Relaxed structures: Ga8P7As

Biaxial strain was applied to Ga8P7As in the (0001) plane. Positive strain is tensile. Indices refer to the conventional cell of the ordered crystal (R3). On the cubic axes of the simpler crystal in which P and As aren't told apart, (0001) is of the type {111}. The atoms and the rest of the lattice relaxed, so that the only stress is the imposed one.

Ga8P7As (R3), relaxed in PBEsol (VASP):
{"group": "R3", "cell": {"a": 9.452, "c": 11.563}, "sites": [["As", "3a", 0, 0, 0.137], ["Ga", "3a", 0, 0, 0.3453], ["Ga", "3a", 0, 0, 0.658], ["Ga", "9b", 0.0458, 0.7653, 0.1129], ["Ga", "9b", 0.1038, 0.3955, 0.5537], ["P", "3a", 0, 0, 0.8592], ["P", "9b", 0.0227, 0.7634, 0.6192], ["P", "9b", 0.0933, 0.4078, 0.0477]]}

Ga8P7As (R3), -2% biaxial strain in the (0001) plane, relaxed in PBEsol (VASP):
{"group": "R3", "cell": {"a": 9.263, "c": 11.69}, "sites": [["As", "3a", 0, 0, 0.8609], ["Ga", "3a", 0, 0, 0.3414], ["Ga", "3a", 0, 0, 0.655], ["Ga", "9b", 0.0394, 0.2711, 0.1122], ["Ga", "9b", 0.0964, 0.7104, 0.5547], ["P", "3a", 0, 0, 0.1423], ["P", "9b", 0.0165, 0.2588, 0.6181], ["P", "9b", 0.0946, 0.6871, 0.0484]]}

Ga8P7As (R3), -1% biaxial strain in the (0001) plane, relaxed in PBEsol (VASP):
{"group": "R3", "cell": {"a": 9.358, "c": 11.625}, "sites": [["As", "3a", 0, 0, 0.8621], ["Ga", "3a", 0, 0, 0.3417], ["Ga", "3a", 0, 0, 0.6549], ["Ga", "9b", 0.0406, 0.2711, 0.1126], ["Ga", "9b", 0.0976, 0.7115, 0.5542], ["P", "3a", 0, 0, 0.1415], ["P", "9b", 0.0177, 0.2588, 0.6186], ["P", "9b", 0.0956, 0.6882, 0.0479]]}

Ga8P7As (R3), +1% biaxial strain in the (0001) plane, relaxed in PBEsol (VASP):
{"group": "R3", "cell": {"a": 9.547, "c": 11.503}, "sites": [["As", "3a", 0, 0, 0.1362], ["Ga", "3a", 0, 0, 0.3456], ["Ga", "3a", 0, 0, 0.6576], ["Ga", "9b", 0.0465, 0.7662, 0.1133], ["Ga", "9b", 0.1048, 0.3955, 0.5533], ["P", "3a", 0, 0, 0.8598], ["P", "9b", 0.0239, 0.7644, 0.6196], ["P", "9b", 0.0944, 0.4076, 0.0473]]}

Ga8P7As (R3), +2% biaxial strain in the (0001) plane, relaxed in PBEsol (VASP):
{"group": "R3", "cell": {"a": 9.641, "c": 11.446}, "sites": [["As", "3a", 0, 0, 0.1356], ["Ga", "3a", 0, 0, 0.346], ["Ga", "3a", 0, 0, 0.6572], ["Ga", "9b", 0.0473, 0.7671, 0.1136], ["Ga", "9b", 0.1056, 0.3954, 0.553], ["P", "3a", 0, 0, 0.8604], ["P", "9b", 0.0249, 0.7653, 0.6199], ["P", "9b", 0.0954, 0.4073, 0.0471]]}

Ga8P7As (R3), +2% biaxial strain in the (0001) plane, other dimensions held, relaxed in PBEsol (VASP):
{"group": "R3", "cell": {"a": 9.641, "c": 11.563}, "sites": [["As", "3a", 0, 0, 0.1362], ["Ga", "3a", 0, 0, 0.345], ["Ga", "3a", 0, 0, 0.6582], ["Ga", "9b", 0.0473, 0.7667, 0.1131], ["Ga", "9b", 0.1053, 0.3949, 0.5535], ["P", "3a", 0, 0, 0.8599], ["P", "9b", 0.0245, 0.7648, 0.6195], ["P", "9b", 0.095, 0.4072, 0.0475]]}
